Relaxed structures: EuCuBi

In EuCuBi, every Cu atom was replaced by Zn or Au. Each began in the structure of EuCuBi, and the atoms and the lattice relaxed within its symmetry.

EuCuBi (P63/mmc), spin-polarized, relaxed in PBEsol (VASP):
{"group": "P6_3/mmc", "cell": {"a": 4.575, "c": 8.11}, "sites": [["Bi", "2d", "1/3", "2/3", 0.75], ["Cu", "2c", "1/3", "2/3", 0.25], ["Eu", "2a", 0, 0, 0]]}

EuCuBi (P63/mmc), spin-polarized, relaxed in r2SCAN (VASP):
{"group": "P6_3/mmc", "cell": {"a": 4.6, "c": 8.532}, "sites": [["Bi", "2d", "1/3", "2/3", 0.75], ["Cu", "2c", "1/3", "2/3", 0.25], ["Eu", "2a", 0, 0, 0]]}

EuZnBi (P63/mmc), spin-polarized, unstable to distortion according to a learned potential, relaxed in r2SCAN (VASP):
{"group": "P6_3/mmc", "cell": {"a": 4.962, "c": 7.666}, "sites": [["Bi", "2d", "1/3", "2/3", 0.75], ["Eu", "2a", 0, 0, 0], ["Zn", "2c", "1/3", "2/3", 0.25]]}

EuAuBi (P63/mmc), spin-polarized, unstable to distortion according to a learned potential, relaxed in PBEsol (VASP):
{"group": "P6_3/mmc", "cell": {"a": 4.818, "c": 7.946}, "sites": [["Au", "2c", "1/3", "2/3", 0.25], ["Bi", "2d", "1/3", "2/3", 0.75], ["Eu", "2a", 0, 0, 0]]}

EuAuBi (P63/mmc), spin-polarized, unstable to distortion according to a learned potential, relaxed in r2SCAN (VASP):
{"group": "P6_3/mmc", "cell": {"a": 4.839, "c": 8.405}, "sites": [["Au", "2c", "1/3", "2/3", 0.25], ["Bi", "2d", "1/3", "2/3", 0.75], ["Eu", "2a", 0, 0, 0]]}

EuAuBi (P63/mmc), held on the lattice of EuCuBi, spin-polarized, relaxed in PBEsol (VASP):
{"group": "P6_3/mmc", "cell": {"a": 4.575, "c": 8.11}, "sites": [["Au", "2c", "1/3", "2/3", 0.25], ["Bi", "2d", "1/3", "2/3", 0.75], ["Eu", "2a", 0, 0, 0]]}

EuAuBi (P63/mmc), held on the lattice of EuCuBi, spin-polarized, relaxed in r2SCAN (VASP):
{"group": "P6_3/mmc", "cell": {"a": 4.6, "c": 8.531}, "sites": [["Au", "2c", "1/3", "2/3", 0.25], ["Bi", "2d", "1/3", "2/3", 0.75], ["Eu", "2a", 0, 0, 0]]}
